Relaxed structures: InGa6As7

One point defect at a time was put into InGa6As7: In-on-Ga antisite (site 3 of 3); In-on-As antisite (site 1 of 4); As vacancy (site 2 of 4). The perfect cell has 28 atoms. Its lattice was held, and the atoms relaxed.

A neutral In-on-Ga antisite (site 3 of 3) in InGa6As7 (I-4m2), 28-atom cell, relaxed in r2SCAN:
28
Lattice="-4.0501 4.0501 0 4.0501 4.0501 0 2.025 2.025 -20.0778" pbc="T T T"
In 0 4.05 -20.058
In 4.05 4.05 -20.068
As -0.002 6.08 -18.443
As 4.052 6.071 -18.443
Ga 2.025 2.025 -17.066
Ga 2.025 6.075 -17.069
As 2.017 4.051 -15.677
As 2.033 8.099 -15.677
Ga 0 4.05 -14.271
Ga 4.05 4.05 -14.308
As 0 6.096 -12.901
As 4.05 6.054 -12.901
Ga 2.025 2.025 -11.512
Ga 2.025 6.075 -11.512
As -1.933 4.05 -10.132
As 1.933 4.05 -10.132
Ga 0 4.05 -8.637
In 4.05 4.05 -8.637
As 0 2.117 -7.142
As 0 5.983 -7.142
Ga 2.025 2.025 -5.762
Ga 2.025 6.075 -5.76
As 2.046 4.049 -4.372
As -2.046 4.051 -4.372
Ga 0 4.05 -3.001
Ga 4.05 4.05 -2.962
As -0.003 2.034 -1.606
As 0.003 6.066 -1.606

A neutral In-on-Ga antisite (site 3 of 3) in InGa6As7 (I-4m2), 28-atom cell, relaxed in PBEsol:
28
Lattice="-4.0451 4.0451 0 4.0451 4.0451 0 2.0225 2.0225 -20.0141" pbc="T T T"
In 0 4.045 -19.992
In 4.045 4.045 -20.008
As -0.003 6.074 -18.388
As 4.048 6.061 -18.388
Ga 2.023 2.023 -17.014
Ga 2.023 6.068 -17.019
As 2.012 4.046 -15.63
As 2.033 8.089 -15.63
Ga 4.045 4.045 -14.267
Ga 0 4.045 -14.223
As 4.045 6.046 -12.861
As 0 6.09 -12.861
Ga 2.023 2.023 -11.475
Ga 2.023 6.068 -11.475
As -1.93 4.045 -10.098
As 1.93 4.045 -10.098
Ga 0 4.045 -8.608
In 4.045 4.045 -8.61
As -0.001 2.114 -7.119
As 0.001 5.976 -7.119
Ga 2.023 2.023 -5.743
Ga 2.023 6.068 -5.741
As -2.045 4.046 -4.356
As 2.045 4.044 -4.356
Ga 0 4.045 -2.992
Ga 4.045 4.045 -2.946
As -0.005 2.034 -1.598
As 0.005 6.057 -1.598

A neutral In-on-As antisite (site 1 of 4) in InGa6As7 (I-4m2), 28-atom cell, spin-polarized, relaxed in r2SCAN:
28
Lattice="-4.0501 4.0501 0 4.0501 4.0501 0 2.025 2.025 -20.0778" pbc="T T T"
In 0.025 4.046 -20.029
In 4.026 4.055 -20.029
As 0 6.075 -18.425
As 4.05 6.075 -18.412
Ga -2.018 6.068 -17.053
Ga 2.018 6.083 -17.053
As 2.025 4.05 -15.679
As 2.025 8.1 -15.666
Ga 0.004 4.034 -14.294
Ga 4.046 4.066 -14.294
As 0 6.075 -12.948
As 4.05 6.075 -12.881
Ga -1.99 6.074 -11.535
Ga 1.99 6.076 -11.535
As 2.025 4.05 -10.14
As 2.025 8.1 -10.137
Ga 0.001 3.966 -8.752
Ga 4.049 4.134 -8.752
As 0 2.025 -7.234
In 0 6.075 -7.232
Ga 1.939 2.026 -5.717
Ga 2.111 6.074 -5.717
As -2.025 4.05 -4.333
As 2.025 4.05 -4.33
Ga -0.001 4.088 -2.931
Ga 0.001 8.062 -2.931
As 0 2.025 -1.605
As 0 6.075 -1.526

A neutral In-on-As antisite (site 1 of 4) in InGa6As7 (I-4m2), 28-atom cell, spin-polarized, relaxed in PBEsol:
28
Lattice="-4.0451 4.0451 0 4.0451 4.0451 0 2.0225 2.0225 -20.0141" pbc="T T T"
In 0.028 4.04 -19.968
In 4.017 4.051 -19.968
As 0 6.068 -18.372
As 4.045 6.068 -18.356
Ga -2.014 6.059 -17.001
Ga 2.014 6.076 -17.001
As 2.023 4.045 -15.631
As 2.023 8.09 -15.615
Ga 0.005 4.026 -14.247
Ga 4.04 4.064 -14.247
As 0 6.068 -12.908
As 4.045 6.068 -12.834
Ga -1.986 6.065 -11.495
Ga 1.986 6.07 -11.495
As 2.023 4.045 -10.107
As 2.023 8.09 -10.102
Ga 0.002 3.969 -8.722
Ga 4.043 4.121 -8.722
As 0 2.023 -7.211
In 0 6.068 -7.208
Ga 1.943 2.025 -5.7
Ga 2.102 6.065 -5.7
As -2.023 4.045 -4.32
As 2.023 4.045 -4.315
Ga -0.002 4.086 -2.923
Ga 0.002 8.049 -2.923
As 0 2.023 -1.604
As 0 6.068 -1.516

A neutral As vacancy (site 2 of 4) in InGa6As7 (I-4m2), 28-atom cell, relaxed in r2SCAN:
{"group": "C2", "cell": {"a": 40.156, "b": 5.728, "c": 5.728, "beta": 90.0}, "sites": [["As", "2a", 0, 0.5166, 0], ["As", "4c", 0.0663, 0.9785, 0.9546], ["As", "4c", 0.0673, 0.5005, 0.4889], ["As", "4c", 0.1382, 0.9944, 0.4811], ["As", "4c", 0.1384, 0.4934, 0.9857], ["As", "4c", 0.2088, 0.9928, 0.9915], ["As", "4c", 0.2089, 0.4932, 0.4933], ["Ga", "4c", 0.024, 0.7691, 0.6757], ["Ga", "4c", 0.0403, 0.2738, 0.1886], ["Ga", "4c", 0.1024, 0.7451, 0.2272], ["Ga", "4c", 0.1033, 0.2457, 0.732], ["Ga", "4c", 0.1735, 0.7457, 0.7366], ["Ga", "4c", 0.1741, 0.2453, 0.2383], ["In", "4c", 0.2499, 0.7484, 0.2497]]}

A neutral As vacancy (site 2 of 4) in InGa6As7 (I-4m2), 28-atom cell, relaxed in PBEsol:
{"group": "C2", "cell": {"a": 40.028, "b": 5.721, "c": 5.721, "beta": 90.0}, "sites": [["As", "2b", 0, 0.9795, 0.5], ["As", "4c", 0.0658, 0.524, 0.5458], ["As", "4c", 0.0667, 0.999, 0.0076], ["As", "4c", 0.1377, 0.5056, 0.0187], ["As", "4c", 0.1383, 0.0068, 0.5127], ["As", "4c", 0.2087, 0.5076, 0.5085], ["As", "4c", 0.2089, 0.0069, 0.0058], ["Ga", "4c", 0.0234, 0.7265, 0.8253], ["Ga", "4c", 0.0398, 0.2285, 0.3088], ["Ga", "4c", 0.1018, 0.7569, 0.2717], ["Ga", "4c", 0.103, 0.254, 0.7652], ["Ga", "4c", 0.1733, 0.7539, 0.7635], ["Ga", "4c", 0.174, 0.2552, 0.2605], ["In", "4c", 0.2499, 0.7521, 0.2507]]}
